Relaxed structures: SrAu3Ge

In SrAu3Ge, every Ge atom was replaced by Ga, Sn or Pb. Each began in the structure of SrAu3Ge, and the atoms and the lattice relaxed within its symmetry.

SrAu3Ge (P4/nmm), relaxed in r2SCAN:
{"group": "P4/nmm", "origin": 2, "cell": {"a": 6.32, "c": 5.542}, "sites": [["Au", "2c", 0.25, 0.25, 0.824], ["Au", "4e", 0, 0, 0.5], ["Ge", "2c", 0.25, 0.25, 0.2692], ["Sr", "2a", 0.25, 0.75, 0]]}

SrAu3Ge (P4/nmm), relaxed in PBEsol:
{"group": "P4/nmm", "origin": 2, "cell": {"a": 6.242, "c": 5.521}, "sites": [["Au", "2c", 0.25, 0.25, 0.8201], ["Au", "4e", 0, 0, 0.5], ["Ge", "2c", 0.25, 0.25, 0.2643], ["Sr", "2a", 0.25, 0.75, 0]]}

SrAu3Ge (P4/nmm), relaxed in HSE06:
{"group": "P4/nmm", "origin": 2, "cell": {"a": 6.357, "c": 5.533}, "sites": [["Au", "2c", 0.25, 0.25, 0.8244], ["Au", "4e", 0, 0, 0.5], ["Ge", "2c", 0.25, 0.25, 0.2726], ["Sr", "2a", 0.25, 0.75, 0]]}

SrAu3Ga (P4/nmm), unstable to distortion according to a learned potential, relaxed in PBEsol:
{"group": "P4/nmm", "origin": 2, "cell": {"a": 6.336, "c": 5.391}, "sites": [["Au", "2c", 0.25, 0.25, 0.814], ["Au", "4e", 0, 0, 0.5], ["Ga", "2c", 0.25, 0.25, 0.2672], ["Sr", "2a", 0.25, 0.75, 0]]}

SrAu3Ga (P4/nmm), unstable to distortion according to a learned potential, relaxed in HSE06:
{"group": "P4/nmm", "origin": 2, "cell": {"a": 6.497, "c": 5.358}, "sites": [["Au", "2c", 0.25, 0.25, 0.815], ["Au", "4e", 0, 0, 0.5], ["Ga", "2c", 0.25, 0.25, 0.2758], ["Sr", "2a", 0.25, 0.75, 0]]}

SrAu3Sn (P4/nmm), unstable to distortion according to a learned potential, relaxed in PBEsol:
{"group": "P4/nmm", "origin": 2, "cell": {"a": 6.398, "c": 5.751}, "sites": [["Au", "2c", 0.25, 0.25, 0.7906], ["Au", "4e", 0, 0, 0.5], ["Sn", "2c", 0.25, 0.25, 0.2439], ["Sr", "2a", 0.25, 0.75, 0]]}

SrAu3Sn (P4/nmm), unstable to distortion according to a learned potential, relaxed in HSE06:
{"group": "P4/nmm", "origin": 2, "cell": {"a": 6.531, "c": 5.753}, "sites": [["Au", "2c", 0.25, 0.25, 0.7938], ["Au", "4e", 0, 0, 0.5], ["Sn", "2c", 0.25, 0.25, 0.2514], ["Sr", "2a", 0.25, 0.75, 0]]}

SrAu3Pb (P4/nmm), unstable to distortion according to a learned potential, relaxed in PBEsol:
{"group": "P4/nmm", "origin": 2, "cell": {"a": 6.318, "c": 6.064}, "sites": [["Au", "2c", 0.25, 0.25, 0.7783], ["Au", "4e", 0, 0, 0.5], ["Pb", "2c", 0.25, 0.25, 0.2263], ["Sr", "2a", 0.25, 0.75, 0]]}

SrAu3Pb (P4/nmm), unstable to distortion according to a learned potential, relaxed in HSE06:
{"group": "P4/nmm", "origin": 2, "cell": {"a": 6.497, "c": 6.013}, "sites": [["Au", "2c", 0.25, 0.25, 0.7786], ["Au", "4e", 0, 0, 0.5], ["Pb", "2c", 0.25, 0.25, 0.2334], ["Sr", "2a", 0.25, 0.75, 0]]}

SrAu3Pb (P4/nmm), held on the lattice of SrAu3Ge, relaxed in r2SCAN:
{"group": "P4/nmm", "origin": 2, "cell": {"a": 6.32, "c": 5.542}, "sites": [["Au", "2c", 0.25, 0.25, 0.771], ["Au", "4e", 0, 0, 0.5], ["Pb", "2c", 0.25, 0.25, 0.2283], ["Sr", "2a", 0.25, 0.75, 0]]}

SrAu3Pb (P4/nmm), held on the lattice of SrAu3Ge, relaxed in PBEsol:
{"group": "P4/nmm", "origin": 2, "cell": {"a": 6.242, "c": 5.521}, "sites": [["Au", "2c", 0.25, 0.25, 0.7708], ["Au", "4e", 0, 0, 0.5], ["Pb", "2c", 0.25, 0.25, 0.2261], ["Sr", "2a", 0.25, 0.75, 0]]}

SrAu3Pb (P4/nmm), held on the lattice of SrAu3Ge, relaxed in HSE06:
{"group": "P4/nmm", "origin": 2, "cell": {"a": 6.357, "c": 5.534}, "sites": [["Au", "2c", 0.25, 0.25, 0.772], ["Au", "4e", 0, 0, 0.5], ["Pb", "2c", 0.25, 0.25, 0.2311], ["Sr", "2a", 0.25, 0.75, 0]]}
